Relaxed structures: TiCo2Al3

In TiCo2Al3, every Co atom was replaced by Cu, Ru or Rh. Each began in the structure of TiCo2Al3, and the atoms and the lattice relaxed within its symmetry.

TiCo2Al3 (P4/mmm), relaxed in vdW-DF-cx (VASP):
{"group": "P4/mmm", "cell": {"a": 2.813, "c": 9.726}, "sites": [["Al", "1d", 0.5, 0.5, 0.5], ["Al", "2h", 0.5, 0.5, 0.205], ["Co", "2g", 0, 0, 0.3526], ["Ti", "1a", 0, 0, 0]]}

TiCo2Al3 (P4/mmm), relaxed in rSCAN (VASP):
{"group": "P4/mmm", "cell": {"a": 2.805, "c": 9.744}, "sites": [["Al", "1d", 0.5, 0.5, 0.5], ["Al", "2h", 0.5, 0.5, 0.2067], ["Co", "2g", 0, 0, 0.3533], ["Ti", "1a", 0, 0, 0]]}

TiCo2Al3 (P4/mmm), relaxed in OFR2 (VASP):
{"group": "P4/mmm", "cell": {"a": 2.802, "c": 9.714}, "sites": [["Al", "1d", 0.5, 0.5, 0.5], ["Al", "2h", 0.5, 0.5, 0.2057], ["Co", "2g", 0, 0, 0.3529], ["Ti", "1a", 0, 0, 0]]}

TiCo2Al3 (P4/mmm), relaxed in HISS (our DFT code):
{"group": "P4/mmm", "cell": {"a": 2.783, "c": 9.71}, "sites": [["Al", "1d", 0.5, 0.5, 0.5], ["Al", "2h", 0.5, 0.5, 0.2076], ["Co", "2g", 0, 0, 0.3544], ["Ti", "1a", 0, 0, 0]]}

TiCu2Al3 (P4/mmm), relaxed in PBEsol (our DFT code):
{"group": "P4/mmm", "cell": {"a": 2.857, "c": 10.169}, "sites": [["Al", "1d", 0.5, 0.5, 0.5], ["Al", "2h", 0.5, 0.5, 0.1893], ["Cu", "2g", 0, 0, 0.3467], ["Ti", "1a", 0, 0, 0]]}

TiCu2Al3 (P4/mmm), relaxed in vdW-DF-cx (VASP):
{"group": "P4/mmm", "cell": {"a": 2.865, "c": 10.218}, "sites": [["Al", "1d", 0.5, 0.5, 0.5], ["Al", "2h", 0.5, 0.5, 0.1887], ["Cu", "2g", 0, 0, 0.3465], ["Ti", "1a", 0, 0, 0]]}

TiCu2Al3 (P4/mmm), relaxed in rSCAN (VASP):
{"group": "P4/mmm", "cell": {"a": 2.862, "c": 10.205}, "sites": [["Al", "1d", 0.5, 0.5, 0.5], ["Al", "2h", 0.5, 0.5, 0.1903], ["Cu", "2g", 0, 0, 0.3473], ["Ti", "1a", 0, 0, 0]]}

TiCu2Al3 (P4/mmm), relaxed in OFR2 (VASP):
{"group": "P4/mmm", "cell": {"a": 2.852, "c": 10.192}, "sites": [["Al", "1d", 0.5, 0.5, 0.5], ["Al", "2h", 0.5, 0.5, 0.1902], ["Cu", "2g", 0, 0, 0.347], ["Ti", "1a", 0, 0, 0]]}

TiCu2Al3 (P4/mmm), relaxed in HISS (our DFT code):
{"group": "P4/mmm", "cell": {"a": 2.874, "c": 10.202}, "sites": [["Al", "1d", 0.5, 0.5, 0.5], ["Al", "2h", 0.5, 0.5, 0.1886], ["Cu", "2g", 0, 0, 0.3478], ["Ti", "1a", 0, 0, 0]]}

TiCu2Al3 (P4/mmm), relaxed in HSE06 (our DFT code):
{"group": "P4/mmm", "cell": {"a": 2.882, "c": 10.217}, "sites": [["Al", "1d", 0.5, 0.5, 0.5], ["Al", "2h", 0.5, 0.5, 0.1883], ["Cu", "2g", 0, 0, 0.3473], ["Ti", "1a", 0, 0, 0]]}

TiRu2Al3 (P4/mmm), relaxed in PBEsol (our DFT code):
{"group": "P4/mmm", "cell": {"a": 3.0, "c": 9.423}, "sites": [["Al", "1d", 0.5, 0.5, 0.5], ["Al", "2h", 0.5, 0.5, 0.1974], ["Ru", "2g", 0, 0, 0.3396], ["Ti", "1a", 0, 0, 0]]}

TiRu2Al3 (P4/mmm), relaxed in vdW-DF-cx (VASP):
{"group": "P4/mmm", "cell": {"a": 3.008, "c": 9.441}, "sites": [["Al", "1d", 0.5, 0.5, 0.5], ["Al", "2h", 0.5, 0.5, 0.1973], ["Ru", "2g", 0, 0, 0.3396], ["Ti", "1a", 0, 0, 0]]}

TiRu2Al3 (P4/mmm), relaxed in rSCAN (VASP):
{"group": "P4/mmm", "cell": {"a": 3.017, "c": 9.408}, "sites": [["Al", "1d", 0.5, 0.5, 0.5], ["Al", "2h", 0.5, 0.5, 0.1998], ["Ru", "2g", 0, 0, 0.3393], ["Ti", "1a", 0, 0, 0]]}

TiRu2Al3 (P4/mmm), relaxed in OFR2 (VASP):
{"group": "P4/mmm", "cell": {"a": 3.007, "c": 9.4}, "sites": [["Al", "1d", 0.5, 0.5, 0.5], ["Al", "2h", 0.5, 0.5, 0.198], ["Ru", "2g", 0, 0, 0.3395], ["Ti", "1a", 0, 0, 0]]}

TiRu2Al3 (P4/mmm), relaxed in HISS (our DFT code):
{"group": "P4/mmm", "cell": {"a": 3.024, "c": 9.209}, "sites": [["Al", "1d", 0.5, 0.5, 0.5], ["Al", "2h", 0.5, 0.5, 0.2003], ["Ru", "2g", 0, 0, 0.3357], ["Ti", "1a", 0, 0, 0]]}

TiRu2Al3 (P4/mmm), relaxed in HSE06 (our DFT code):
{"group": "P4/mmm", "cell": {"a": 3.023, "c": 9.293}, "sites": [["Al", "1d", 0.5, 0.5, 0.5], ["Al", "2h", 0.5, 0.5, 0.1998], ["Ru", "2g", 0, 0, 0.3371], ["Ti", "1a", 0, 0, 0]]}

TiRh2Al3 (P4/mmm), relaxed in vdW-DF-cx (VASP):
{"group": "P4/mmm", "cell": {"a": 2.94, "c": 9.825}, "sites": [["Al", "1d", 0.5, 0.5, 0.5], ["Al", "2h", 0.5, 0.5, 0.1921], ["Rh", "2g", 0, 0, 0.3461], ["Ti", "1a", 0, 0, 0]]}

TiRh2Al3 (P4/mmm), relaxed in rSCAN (VASP):
{"group": "P4/mmm", "cell": {"a": 2.942, "c": 9.835}, "sites": [["Al", "1d", 0.5, 0.5, 0.5], ["Al", "2h", 0.5, 0.5, 0.1934], ["Rh", "2g", 0, 0, 0.3465], ["Ti", "1a", 0, 0, 0]]}

TiRh2Al3 (P4/mmm), relaxed in OFR2 (VASP):
{"group": "P4/mmm", "cell": {"a": 2.934, "c": 9.813}, "sites": [["Al", "1d", 0.5, 0.5, 0.5], ["Al", "2h", 0.5, 0.5, 0.1925], ["Rh", "2g", 0, 0, 0.3463], ["Ti", "1a", 0, 0, 0]]}

TiRh2Al3 (P4/mmm), relaxed in HISS (our DFT code):
{"group": "P4/mmm", "cell": {"a": 2.926, "c": 9.776}, "sites": [["Al", "1d", 0.5, 0.5, 0.5], ["Al", "2h", 0.5, 0.5, 0.1931], ["Rh", "2g", 0, 0, 0.3471], ["Ti", "1a", 0, 0, 0]]}

TiRh2Al3 (P4/mmm), relaxed in HSE06 (our DFT code):
{"group": "P4/mmm", "cell": {"a": 2.936, "c": 9.796}, "sites": [["Al", "1d", 0.5, 0.5, 0.5], ["Al", "2h", 0.5, 0.5, 0.1931], ["Rh", "2g", 0, 0, 0.3469], ["Ti", "1a", 0, 0, 0]]}

TiRu2Al3 (P4/mmm), held on the lattice of TiCo2Al3, relaxed in r2SCAN (our DFT code):
{"group": "P4/mmm", "cell": {"a": 2.81, "c": 9.741}, "sites": [["Al", "1d", 0.5, 0.5, 0.5], ["Al", "2h", 0.5, 0.5, 0.1929], ["Ru", "2g", 0, 0, 0.3426], ["Ti", "1a", 0, 0, 0]]}

TiRu2Al3 (P4/mmm), held on the lattice of TiCo2Al3, relaxed in PBEsol (our DFT code):
{"group": "P4/mmm", "cell": {"a": 2.806, "c": 9.699}, "sites": [["Al", "1d", 0.5, 0.5, 0.5], ["Al", "2h", 0.5, 0.5, 0.1911], ["Ru", "2g", 0, 0, 0.3421], ["Ti", "1a", 0, 0, 0]]}

TiRu2Al3 (P4/mmm), held on the lattice of TiCo2Al3, relaxed in vdW-DF-cx (VASP):
{"group": "P4/mmm", "cell": {"a": 2.813, "c": 9.726}, "sites": [["Al", "1d", 0.5, 0.5, 0.5], ["Al", "2h", 0.5, 0.5, 0.191], ["Ru", "2g", 0, 0, 0.3422], ["Ti", "1a", 0, 0, 0]]}

TiRu2Al3 (P4/mmm), held on the lattice of TiCo2Al3, relaxed in rSCAN (VASP):
{"group": "P4/mmm", "cell": {"a": 2.805, "c": 9.744}, "sites": [["Al", "1d", 0.5, 0.5, 0.5], ["Al", "2h", 0.5, 0.5, 0.1928], ["Ru", "2g", 0, 0, 0.3426], ["Ti", "1a", 0, 0, 0]]}

TiRu2Al3 (P4/mmm), held on the lattice of TiCo2Al3, relaxed in OFR2 (VASP):
{"group": "P4/mmm", "cell": {"a": 2.802, "c": 9.715}, "sites": [["Al", "1d", 0.5, 0.5, 0.5], ["Al", "2h", 0.5, 0.5, 0.1913], ["Ru", "2g", 0, 0, 0.3423], ["Ti", "1a", 0, 0, 0]]}

TiRu2Al3 (P4/mmm), held on the lattice of TiCo2Al3, relaxed in HISS (our DFT code):
{"group": "P4/mmm", "cell": {"a": 2.783, "c": 9.708}, "sites": [["Al", "1d", 0.5, 0.5, 0.5], ["Al", "2h", 0.5, 0.5, 0.1963], ["Ru", "2g", 0, 0, 0.3436], ["Ti", "1a", 0, 0, 0]]}

TiRu2Al3 (P4/mmm), held on the lattice of TiCo2Al3, relaxed in HSE06 (our DFT code):
{"group": "P4/mmm", "cell": {"a": 2.799, "c": 9.723}, "sites": [["Al", "1d", 0.5, 0.5, 0.5], ["Al", "2h", 0.5, 0.5, 0.1948], ["Ru", "2g", 0, 0, 0.3429], ["Ti", "1a", 0, 0, 0]]}
